Crystal record: Ag2CuSn (Imm2)

Ag2CuSn was modelled from Ag2CuIn (Imm2) by replacing In by Sn.

How was it computed?
The geometry is from r2SCAN (our DFT code, 500 eV cutoff) under symmetry constraints. Values from PBEsol (our DFT code) follow a separate relaxation.

Computing times, on virtual CPUs of a shared Intel Xeon server
Method | k-points | One run
r2SCAN (our DFT code) | 12×12×12 | 3.1 min on 1 CPU
PBEsol (our DFT code) | 12×12×12 | 2.4 min on 1 CPU
rSCAN (VASP) | 12×12×12 | not given
MS-PBEl (VASP) | 12×12×12 | not given
HSE06 (our DFT code) | 10×10×10 | 2 min on 8 CPUs
HSE12s (our DFT code) | 10×10×10 | 1.8 min on 8 CPUs
One run is the wall time to compute the 4-atom cell from scratch, at fixed geometry with those k-points, plus any analysis of its bands, orbitals and charges, which differs between methods.

To within 0.02 Å, the relaxed crystal has the higher symmetry I-4m2. In a test of crystals so near a higher symmetry, about one in twenty had stopped over 1 meV per atom short of its minimum. The plasma energy is the unscreened one, from the bands' slopes on the Fermi surface, which was sampled on a fine grid of its own, and not on the k-mesh. It is not the plasmon's energy, which is shifted by transitions between bands. Among metals that have been measured, Drude fits to optical data mostly come within 10% of such values for simple and noble metals. They are up to about 40% lower for transition metals and their compounds, and lower still for strongly correlated ones. The mean over directions is a root mean square. The resistivity is only the part that phonons cause in a perfect, ordered crystal, by the Boltzmann equation with harmonic phonons and no thermal expansion. In tests, half of 74 compounds measured 1.1 to 2 times r2SCAN's value, or 1.2 to 2.1 times PBEsol's, in part from their defects. A quarter measured more, carbides often several times as much, and a few about a third less than was computed. The mean over directions is the inverse of the mean conductivity, and is near a polycrystal's value.

Where are the atoms?
Orthorhombic, Imm2 (No. 44), with a = 4.193 Å, b = 4.195 Å, c = 7.878 Å
Cu 2a (0, 0, 0.500)
Ag 2a (0, 0, 0.000), 2b (1/2, 0, 0.250)
Sn 2b (0, 1/2, 0.250)

What is known of its stability?
At 0 K, r2SCAN finds no imaginary vibration in a supercell of 500 atoms. In r2SCAN it is unstable against its elements.

What does the calculation predict?
Property | r2SCAN | PBEsol
Formation energy (eV/atom) | 0.111 | 0.038
Volume per atom (Å³) | 17.32 | 16.81
Resistivity from phonons at 300 K (mean over directions), in μΩ cm | 10.51 | 9.50
Drude plasma energy (mean over directions), in eV | 6.68 | 6.64

It has no band gap in r2SCAN. It has none in HSE06 or HSE12s either.